Relaxed structures: MgTiIrPt

In MgTiIrPt, every Ir atom was replaced by Cu, Zn or Au. Each began in the structure of MgTiIrPt, and the atoms and the lattice relaxed within its symmetry.

MgTiIrPt (I-4m2), relaxed in OFR2 (VASP):
{"group": "I-4m2", "cell": {"a": 4.144, "c": 6.911}, "sites": [["Ir", "2d", 0, 0.5, 0.75], ["Mg", "2a", 0, 0, 0], ["Pt", "2c", 0, 0.5, 0.25], ["Ti", "2b", 0, 0, 0.5]]}

MgTiIrPt (I-4m2), relaxed in r2SCAN+SOC (our DFT code):
{"group": "I-4m2", "cell": {"a": 4.16, "c": 6.931}, "sites": [["Ir", "2d", 0, 0.5, 0.75], ["Mg", "2a", 0, 0, 0], ["Pt", "2c", 0, 0.5, 0.25], ["Ti", "2b", 0, 0, 0.5]]}

MgTiCuPt (F-43m), relaxed in OFR2 (VASP):
{"group": "F-43m", "cell": {"a": 6.186}, "sites": [["Cu", "4c", 0.25, 0.25, 0.25], ["Mg", "4a", 0, 0, 0], ["Pt", "4d", 0.25, 0.25, 0.75], ["Ti", "4b", 0, 0, 0.5]]}

MgTiZnPt (F-43m), relaxed in OFR2 (VASP):
{"group": "F-43m", "cell": {"a": 6.254}, "sites": [["Mg", "4a", 0, 0, 0], ["Pt", "4d", 0.25, 0.25, 0.75], ["Ti", "4b", 0, 0, 0.5], ["Zn", "4c", 0.25, 0.25, 0.25]]}

MgTiAuPt (F-43m), relaxed in PBEsol (our DFT code):
{"group": "F-43m", "cell": {"a": 6.363}, "sites": [["Au", "4d", 0.25, 0.25, 0.75], ["Mg", "4a", 0, 0, 0], ["Pt", "4c", 0.25, 0.25, 0.25], ["Ti", "4b", 0, 0, 0.5]]}

MgTiAuPt (F-43m), relaxed in OFR2 (VASP):
{"group": "F-43m", "cell": {"a": 6.361}, "sites": [["Au", "4c", 0.25, 0.25, 0.25], ["Mg", "4a", 0, 0, 0], ["Pt", "4d", 0.25, 0.25, 0.75], ["Ti", "4b", 0, 0, 0.5]]}

MgTiAuPt (F-43m), relaxed in r2SCAN+SOC (our DFT code):
{"group": "F-43m", "cell": {"a": 6.387}, "sites": [["Au", "4c", 0.25, 0.25, 0.25], ["Mg", "4a", 0, 0, 0], ["Pt", "4d", 0.25, 0.25, 0.75], ["Ti", "4b", 0, 0, 0.5]]}

MgTiCuPt (I-4m2), held on the lattice of MgTiIrPt, relaxed in r2SCAN (our DFT code):
{"group": "I-4m2", "cell": {"a": 4.165, "c": 6.921}, "sites": [["Cu", "2d", 0, 0.5, 0.75], ["Mg", "2a", 0, 0, 0], ["Pt", "2c", 0, 0.5, 0.25], ["Ti", "2b", 0, 0, 0.5]]}

MgTiCuPt (I-4m2), held on the lattice of MgTiIrPt, relaxed in PBEsol (our DFT code):
{"group": "I-4m2", "cell": {"a": 4.135, "c": 6.93}, "sites": [["Cu", "2d", 0, 0.5, 0.75], ["Mg", "2a", 0, 0, 0], ["Pt", "2c", 0, 0.5, 0.25], ["Ti", "2b", 0, 0, 0.5]]}

MgTiCuPt (I-4m2), held on the lattice of MgTiIrPt, relaxed in OFR2 (VASP):
{"group": "I-4m2", "cell": {"a": 4.144, "c": 6.91}, "sites": [["Cu", "2d", 0, 0.5, 0.75], ["Mg", "2a", 0, 0, 0], ["Pt", "2c", 0, 0.5, 0.25], ["Ti", "2b", 0, 0, 0.5]]}

MgTiCuPt (I-4m2), held on the lattice of MgTiIrPt, relaxed in r2SCAN+SOC (our DFT code):
{"group": "I-4m2", "cell": {"a": 4.16, "c": 6.931}, "sites": [["Cu", "2d", 0, 0.5, 0.75], ["Mg", "2a", 0, 0, 0], ["Pt", "2c", 0, 0.5, 0.25], ["Ti", "2b", 0, 0, 0.5]]}
